Orthorhombic KCoPbO4 from first principles

The starting structure is that of KPbVO4 (Pnma), with V replaced by Co.

Method
VASP relaxed the atoms and the lattice in PBE+U, with PBE PAW potentials (O, K_sv, Co, Pb_d), a 520 eV cutoff, Gaussian smearing of 0.05 eV, U = 3.32 eV on Co d and 3×4×2 k-points along the computed cell's own vectors. r2SCAN was run once at that geometry, with no U, from the same starting spins. The spins are collinear and spin–orbit coupling is left out, so no moment has an orbital part. An atom's moment is the part within a sphere round it, so the atoms' moments needn't add up to the cell's. In a test, such moments on V to Ni lay typically 0.2 to 0.4 μB from measured ordered moments. In a test, a search of spin orders like the one below ended with antiparallel spins for three in four known antiferromagnets, and with parallel ones for seven in eight ferromagnets.

Computing times, on virtual CPUs of a shared Intel Xeon server
Method | k-points | Work | Runs | Total CPU time
PBE+U (VASP) | 3×4×2 | 1 cell of 28 atoms, relaxed | 56 | 43 h
r2SCAN (VASP) | 3×4×2 | 1 cell of 28 atoms, fixed geometry | 1 | 92 min
A total includes any relaxation, mostly from another method's geometry, and further runs for band edges, spin states, other properties or references, whose cells and meshes can differ.

A machine-learned potential finds that the relaxed structure, once disturbed, distorts and gains about 33 meV per atom or more. The atoms moved far, or the cell changed much in shape, as it relaxed. So its bonds may not be those of the starting structure. The PBE+U formation energy is against the pure elements, each relaxed by the same method but with no U on Co. It includes the fitted corrections of Wang et al. (2021) that the Materials Project uses: −0.687 eV for each O and −1.638 eV for each Co. In a test on known compounds, such values lay typically 0.05 eV per atom from measured enthalpies, and over 0.18 in one case of ten. It doesn't show whether the crystal is stable against other compounds.

Structure
The crystal is orthorhombic (Pnma). Its 28-atom cell in JSON:
{"lattice_angstrom": [[7.9619, 0.0, 0.0], [0.0, 6.5036, 0.0], [0.0, 0.0, 9.5604]], "species": ["O", "O", "O", "O", "O", "O", "O", "O", "O", "O", "O", "O", "O", "O", "O", "O", "K", "K", "K", "K", "Co", "Co", "Co", "Co", "Pb", "Pb", "Pb", "Pb"], "fractional": [[0.0574, 0.25, 0.5304], [0.9426, 0.75, 0.4696], [0.5574, 0.25, 0.9696], [0.4426, 0.75, 0.0304], [0.6473, 0.75, 0.3566], [0.3527, 0.25, 0.6434], [0.1473, 0.75, 0.1434], [0.8527, 0.25, 0.8566], [0.6767, 0.5224, 0.6398], [0.3233, 0.0224, 0.3602], [0.1767, 0.9776, 0.8602], [0.8233, 0.4776, 0.1398], [0.3233, 0.4776, 0.3602], [0.6767, 0.9776, 0.6398], [0.8233, 0.0224, 0.1398], [0.1767, 0.5224, 0.8602], [0.7575, 0.25, 0.4017], [0.2425, 0.75, 0.5983], [0.2575, 0.25, 0.0983], [0.7425, 0.75, 0.9017], [0.7249, 0.75, 0.5458], [0.2751, 0.25, 0.4542], [0.2249, 0.75, 0.9542], [0.7751, 0.25, 0.0458], [0.9061, 0.75, 0.2494], [0.0939, 0.25, 0.7506], [0.4061, 0.75, 0.2506], [0.5939, 0.25, 0.7494]]}

Spin moments in μB, in the same order of atoms:
PBE+U: −0.14 0.14 −0.14 0.14 0.01 −0.02 0.01 −0.02 0.22 −0.22 0.22 −0.22 −0.22 0.22 −0.22 0.22 0.00 0.00 0.00 0.00 2.86 −2.86 2.86 −2.86 −0.04 0.04 −0.04 0.04
r2SCAN: −0.18 0.18 −0.18 0.18 0.02 −0.02 0.02 −0.02 0.27 −0.27 0.27 −0.27 −0.27 0.27 −0.27 0.27 0.00 0.00 0.00 0.00 2.81 −2.81 2.81 −2.81 −0.05 0.05 −0.05 0.05

Results
Property | Method and value
Net spin moment of the 28-atom cell | PBE+U gives 0.00 μB, r2SCAN gives 0.00 μB
Formation energy | PBE+U gives −1.360 eV/atom
Volume | PBE+U gives 17.68 Å³ per atom

In PBE+U the state given has antiparallel spins that cancel, and a gap at the computed k-points. Its spins started with sizes of 4 μB on Co. The crystal was first relaxed from a start with parallel spins, and two other patterns of signs were then tried at that geometry. The lower lay 4 meV per atom of Co below the first state, so it was relaxed in its turn and is the one given. The first had parallel spins, with a net moment of 16.00 μB for this cell. So small a difference leaves the true order open. The same was done from low starting moments on Co, which ended 13 meV per atom higher, with no moment on Co. The relaxation kept the symmetry of the atoms and their starting spins. Any distortions of under 0.02 Å were then averaged out.